Relaxed structures: Li2AuBi

In Li2AuBi, every Au atom was replaced by Ag or Hg. Each began in the structure of Li2AuBi, and the atoms and the lattice relaxed within its symmetry.

Li2AuBi (F-43m), unstable to distortion according to a learned potential, relaxed in r2SCAN (our DFT code):
{"group": "F-43m", "cell": {"a": 6.742}, "sites": [["Au", "4c", 0.25, 0.25, 0.25], ["Bi", "4a", 0, 0, 0], ["Li", "4b", 0, 0, 0.5], ["Li", "4d", 0.25, 0.25, 0.75]]}

Li2AuBi (F-43m), unstable to distortion according to a learned potential, relaxed in r2SCAN+SOC (our DFT code):
{"group": "F-43m", "cell": {"a": 6.74}, "sites": [["Au", "4c", 0.25, 0.25, 0.25], ["Bi", "4a", 0, 0, 0], ["Li", "4b", 0, 0, 0.5], ["Li", "4d", 0.25, 0.25, 0.75]]}

Li2AuBi (F-43m), unstable to distortion according to a learned potential, relaxed in AM05 (SIESTA):
{"group": "F-43m", "cell": {"a": 6.74}, "sites": [["Au", "4c", 0.25, 0.25, 0.25], ["Bi", "4a", 0, 0, 0], ["Li", "4b", 0, 0, 0.5], ["Li", "4d", 0.25, 0.25, 0.75]]}

Li2AgBi (F-43m), unstable to distortion according to a learned potential, relaxed in r2SCAN (our DFT code):
{"group": "F-43m", "cell": {"a": 6.792}, "sites": [["Ag", "4c", 0.25, 0.25, 0.25], ["Bi", "4a", 0, 0, 0], ["Li", "4b", 0, 0, 0.5], ["Li", "4d", 0.25, 0.25, 0.75]]}

Li2AgBi (F-43m), unstable to distortion according to a learned potential, relaxed in PBEsol (VASP):
{"group": "F-43m", "cell": {"a": 6.724}, "sites": [["Ag", "4c", 0.25, 0.25, 0.25], ["Bi", "4a", 0, 0, 0], ["Li", "4b", 0, 0, 0.5], ["Li", "4d", 0.25, 0.25, 0.75]]}

Li2AgBi (F-43m), unstable to distortion according to a learned potential, relaxed in r2SCAN+SOC (our DFT code):
{"group": "F-43m", "cell": {"a": 6.799}, "sites": [["Ag", "4c", 0.25, 0.25, 0.25], ["Bi", "4a", 0, 0, 0], ["Li", "4b", 0, 0, 0.5], ["Li", "4d", 0.25, 0.25, 0.75]]}

Li2AgBi (F-43m), unstable to distortion according to a learned potential, relaxed in AM05 (SIESTA):
{"group": "F-43m", "cell": {"a": 6.779}, "sites": [["Ag", "4c", 0.25, 0.25, 0.25], ["Bi", "4a", 0, 0, 0], ["Li", "4b", 0, 0, 0.5], ["Li", "4d", 0.25, 0.25, 0.75]]}

Li2HgBi (F-43m), unstable to distortion according to a learned potential, relaxed in PBEsol (VASP):
{"group": "F-43m", "cell": {"a": 7.067}, "sites": [["Bi", "4a", 0, 0, 0], ["Hg", "4c", 0.25, 0.25, 0.25], ["Li", "4b", 0, 0, 0.5], ["Li", "4d", 0.25, 0.25, 0.75]]}

Li2HgBi (F-43m), unstable to distortion according to a learned potential, relaxed in PBE (Quantum ESPRESSO):
{"group": "F-43m", "cell": {"a": 7.187}, "sites": [["Bi", "4a", 0, 0, 0], ["Hg", "4c", 0.25, 0.25, 0.25], ["Li", "4b", 0, 0, 0.5], ["Li", "4d", 0.25, 0.25, 0.75]]}

Li2HgBi (F-43m), unstable to distortion according to a learned potential, relaxed in r2SCAN+SOC (our DFT code):
{"group": "F-43m", "cell": {"a": 7.151}, "sites": [["Bi", "4a", 0, 0, 0], ["Hg", "4c", 0.25, 0.25, 0.25], ["Li", "4b", 0, 0, 0.5], ["Li", "4d", 0.25, 0.25, 0.75]]}

Li2HgBi (F-43m), unstable to distortion according to a learned potential, relaxed in AM05 (SIESTA):
{"group": "F-43m", "cell": {"a": 7.056}, "sites": [["Bi", "4a", 0, 0, 0], ["Hg", "4c", 0.25, 0.25, 0.25], ["Li", "4b", 0, 0, 0.5], ["Li", "4d", 0.25, 0.25, 0.75]]}

Li2HgBi (F-43m), held on the lattice of Li2AuBi, relaxed in r2SCAN (our DFT code):
{"group": "F-43m", "cell": {"a": 6.742}, "sites": [["Bi", "4a", 0, 0, 0], ["Hg", "4c", 0.25, 0.25, 0.25], ["Li", "4b", 0, 0, 0.5], ["Li", "4d", 0.25, 0.25, 0.75]]}

Li2HgBi (F-43m), held on the lattice of Li2AuBi, relaxed in PBEsol (VASP):
{"group": "F-43m", "cell": {"a": 6.689}, "sites": [["Bi", "4a", 0, 0, 0], ["Hg", "4c", 0.25, 0.25, 0.25], ["Li", "4b", 0, 0, 0.5], ["Li", "4d", 0.25, 0.25, 0.75]]}

Li2HgBi (F-43m), held on the lattice of Li2AuBi, relaxed in r2SCAN+SOC (our DFT code):
{"group": "F-43m", "cell": {"a": 6.74}, "sites": [["Bi", "4a", 0, 0, 0], ["Hg", "4c", 0.25, 0.25, 0.25], ["Li", "4b", 0, 0, 0.5], ["Li", "4d", 0.25, 0.25, 0.75]]}

Li2HgBi (F-43m), held on the lattice of Li2AuBi, relaxed in AM05 (SIESTA):
{"group": "F-43m", "cell": {"a": 6.74}, "sites": [["Bi", "4a", 0, 0, 0], ["Hg", "4c", 0.25, 0.25, 0.25], ["Li", "4b", 0, 0, 0.5], ["Li", "4d", 0.25, 0.25, 0.75]]}
